CdVFeO4 (Pnma)

The starting structure is that of CaV2O4 (Pnma), with the V on one of its sites replaced by Fe, and Ca replaced by Cd.

Method
VASP relaxed the atoms and the lattice in PBE+U, with PBE PAW potentials (O, V_pv, Fe_pv, Cd), a 520 eV cutoff, Gaussian smearing of 0.05 eV, U = 3.25 eV on V d, U = 5.3 eV on Fe d and 3×8×2 k-points along the computed cell's own vectors. r2SCAN was run once at that geometry, with no U, from the same starting spins. The spins are collinear and spin–orbit coupling is left out, so no moment has an orbital part. An atom's moment is the part within a sphere round it, so the atoms' moments needn't add up to the cell's. In a test, such moments on V to Ni lay typically 0.2 to 0.4 μB from measured ordered moments. In a test, a search of spin orders like the one below ended with antiparallel spins for three in four known antiferromagnets, and with parallel ones for seven in eight ferromagnets.

Computing times, on virtual CPUs of a shared server
Method | k-points | Work | Runs | Total CPU time
PBE+U (VASP) | 3×8×2 | 1 cell of 28 atoms, relaxed | 6 | 18 h
r2SCAN (VASP) | 3×8×2 | 1 cell of 28 atoms, fixed geometry | 1 | 2.1 h
A total includes any relaxation, mostly from another method's geometry, and further runs for band edges, spin states, other properties or references, whose cells and meshes can differ.

The PBE+U formation energy is against the pure elements, each relaxed by the same method but with no U on V or Fe. It includes the fitted corrections of Wang et al. (2021) that the Materials Project uses: −0.687 eV for each O, −1.700 eV for each V and −2.256 eV for each Fe. In a test on known compounds, such values lay typically 0.05 eV per atom from measured enthalpies, and over 0.18 in one case of ten. It doesn't show whether the crystal is stable against other compounds.

Structure
The crystal is orthorhombic (Pnma). Its 28-atom cell in extended XYZ format, in Å:
28
Lattice="9.3796 0 0 0 3.0497 0 0 0 10.8402" pbc="T T T"
O 6.616 0.762 3.654
O 2.764 2.287 7.187
O 1.926 0.762 1.767
O 7.453 2.287 9.074
O 5.779 0.762 0.268
O 3.6 2.287 10.572
O 1.089 0.762 5.152
O 8.29 2.287 5.688
O 4.968 0.762 8.486
O 4.412 2.287 2.354
O 0.278 0.762 7.775
O 9.102 2.287 3.066
O 8.626 0.762 0.763
O 0.753 2.287 10.077
O 3.936 0.762 4.657
O 5.443 2.287 6.183
V 8.775 0.762 9.587
V 0.604 2.287 1.254
V 4.085 0.762 6.674
V 5.294 2.287 4.167
Fe 8.581 0.762 4.274
Fe 0.799 2.287 6.566
Fe 3.891 0.762 1.146
Fe 5.488 2.287 9.694
Cd 7.089 0.762 7.061
Cd 2.29 2.287 3.779
Cd 2.399 0.762 9.199
Cd 6.98 2.287 1.641

Spin moments in μB, in the same order of atoms:
PBE+U: 0.08 −0.08 0.08 −0.08 −0.06 0.06 −0.06 0.06 −0.18 0.18 −0.18 0.18 −0.01 0.01 −0.01 0.01 1.85 −1.85 1.85 −1.85 4.28 −4.28 4.28 −4.28 0.01 −0.01 0.01 −0.01
r2SCAN: −0.10 0.10 −0.10 0.10 0.08 −0.08 0.08 −0.08 0.22 −0.22 0.22 −0.22 0.01 −0.01 0.01 −0.01 −1.73 1.73 −1.73 1.73 −4.08 4.08 −4.08 4.08 −0.01 0.01 −0.01 0.01

Results
Net spin moment of the 28-atom cell: PBE+U gives 0.00 μB, r2SCAN gives 0.01 μB
Formation energy: PBE+U gives −1.878 eV/atom
Volume: PBE+U gives 11.07 Å³ per atom

In PBE+U the state given has antiparallel spins that cancel, and a gap at the computed k-points. Its spins started with sizes of 3 μB on V and 5 μB on Fe. The crystal was first relaxed from a start with parallel spins, and two other patterns of signs were then tried at that geometry. The lower lay 38 meV per atom of Fe or V below the first state, so it was relaxed in its turn and is the one given. The first had parallel spins, with a net moment of 28.00 μB for this cell. An order that wasn't tried may lie lower. The relaxation kept the symmetry of the atoms and their starting spins. Any distortions of under 0.02 Å were then averaged out.